CaLa3InSnGe4 (Pm)

CaLa3InSnGe4 was built from La2SnGe2 (P4/mbm) by replacing 50% of the Sn by Pb in an ordered pattern, then replacing Pb by In, then replacing 25% of the La by Ca in an ordered pattern.

How was it computed?
Structure relaxed by r2SCAN in the program VASP. Relaxed separately: PBEsol (VASP) and the machine-learned potential SevenNet-l3i5.

Computing times, on virtual CPUs of a shared Intel Xeon server
Method | k-points | One run
r2SCAN (VASP) | 4×4×7 | 3 min on 12 CPUs
PBEsol (VASP) | 4×4×7 | 5.1 min on 4 CPUs
MS2 (VASP) | 4×4×7 | 7.7 min on 2 CPUs
SevenNet-l3i5 | n/a | under 1 s on 1 CPU
One run is the wall time to compute the 10-atom cell from scratch, at fixed geometry with those k-points, plus any analysis of its bands, orbitals and charges, which differs between methods.

The density of states is a broadened average over interpolated bands, and can be 20% or more from the value at the Fermi level itself.

Where are the atoms?
The crystal is monoclinic (Pm). Its primitive cell in fractional coordinates:
a, b, c = 7.696, 7.626, 4.447 Å; α, β, γ = 90°, 90°, 91.49°
Ge 0.3793 0.8835 0.5
Ge 0.617 0.114 0.5
Ge 0.1169 0.3851 0.5
Ge 0.8866 0.6179 0.5
In 0.001 0.9969 0.5
Sn 0.4976 0.4997 0.5
Ca 0.1797 0.6817 0
La 0.824 0.3236 0
La 0.3209 0.1833 0
La 0.6769 0.8142 0

What does the calculation predict?
Property | Method and value
Formation energy (eV/atom) | r2SCAN gives −0.825, PBEsol gives −0.777, SevenNet-l3i5 gives −0.747
Volume per atom (Å³) | r2SCAN gives 26.09, PBEsol gives 25.05, SevenNet-l3i5 gives 26.14
Bulk modulus (GPa) | SevenNet-l3i5 gives 55
Density of states within 0.4 eV of E_F (states/eV per atom) | r2SCAN gives 0.40, PBEsol gives 0.44

It has no band gap in r2SCAN. r2SCAN in the program GPAW has no result, as it didn't converge within the allowed steps. MS-B86bl in the program VASP has no result, as it failed a test of convergence.

What is known of its stability?
At 0 K, SevenNet-l3i5 finds no imaginary vibration in a supercell of 20 atoms. Its r2SCAN energy of mixing from La4InSnGe4 and Ca4InSnGe4 in the P4/m structure is −9 meV/atom.